Computed properties of Fe2PtPd2Ni2 (C2/m)

The starting structure is a calculated one from the Alexandria database (agm004555236).

Method
VASP relaxed the cell in PBEsol, with PBE PAW potentials (Fe, Ni, Pd, Pt), a 450 eV cutoff, Gaussian smearing of 0.1 eV. That geometry also served for r2SCAN (VASP). A copy was also relaxed with the machine-learned potential SevenNet-l3i5.

Computing times, on virtual CPUs of a shared Intel Xeon server
Method | k-points | One run
PBEsol (VASP) | 11×11×6 | not given
r2SCAN (VASP) | 11×11×6 | not given
v2-sregTM (VASP) | 11×11×6 | not given
SevenNet-l3i5 | n/a | under 1 s on 1 CPU
PBEsol+DMFT (w2dynamics) | 10×10×6 | 10 min on 16 CPUs
One run is the wall time to compute the 7-atom cell from scratch, at fixed geometry with those k-points, plus any analysis of its bands, orbitals and charges, which differs between methods. DMFT's k-points and times are for primitive cells, which can have fewer atoms, and one run covers its bands and all the iterations of its loop.

The density of states is a broadened average over interpolated bands, and can be 20% or more from the value at the Fermi level itself. The spins were started parallel, and another order may lie lower. The k-mesh alone can make changes of about 3% in the density of states, so its trend here is hardly resolved.

Properties
Property | Method and value
Formation energy (eV/atom) | PBEsol gives −0.066, SevenNet-l3i5 gives −0.127
Spin moment per atom (μB) | PBEsol gives 1.18, r2SCAN gives 1.25
Volume per atom (Å³) | PBEsol gives 12.72, SevenNet-l3i5 gives 13.28
Bulk modulus (GPa) | SevenNet-l3i5 gives 191
Density of states at E_F (states/eV per atom) | PBEsol gives 0.92, r2SCAN gives 0.75

It has no band gap in PBEsol, and the states at the Fermi level are mainly Ni d and Fe d. Dynamical mean-field theory (PBEsol+DMFT in w2dynamics; U = 6.6 eV and J = 0.82 eV on Fe d; U = 8.5 eV and J = 0.93 eV on Ni d; U = 5.1 eV and J = 0.7 eV on Pd d) describes the paramagnet at 600 K. Such results depend on U and J. The paramagnet is a bad metal, in which d electrons of Fe scatter too strongly to form quasiparticles, so it has no mass enhancement. It has unscreened d moments of up to 2.7 μB.

Stability
At 0 K, SevenNet-l3i5 finds no imaginary vibration in a supercell of 56 atoms.

Structure
The crystal is monoclinic (C2/m). Its primitive cell in JSON:
{"lattice_angstrom": [[4.099, -1.8741, 0.0071], [4.099, 1.8741, 0.0071], [-0.983, 0.0, 5.796]], "species": ["Fe", "Fe", "Ni", "Ni", "Pd", "Pd", "Pt"], "fractional": [[0.2891, 0.2891, 0.8363], [0.7109, 0.7109, 0.1637], [0.1448, 0.1448, 0.4321], [0.8552, 0.8552, 0.5679], [0.4197, 0.4197, 0.2847], [0.5803, 0.5803, 0.7153], [0.0, 0.0, 0.0]]}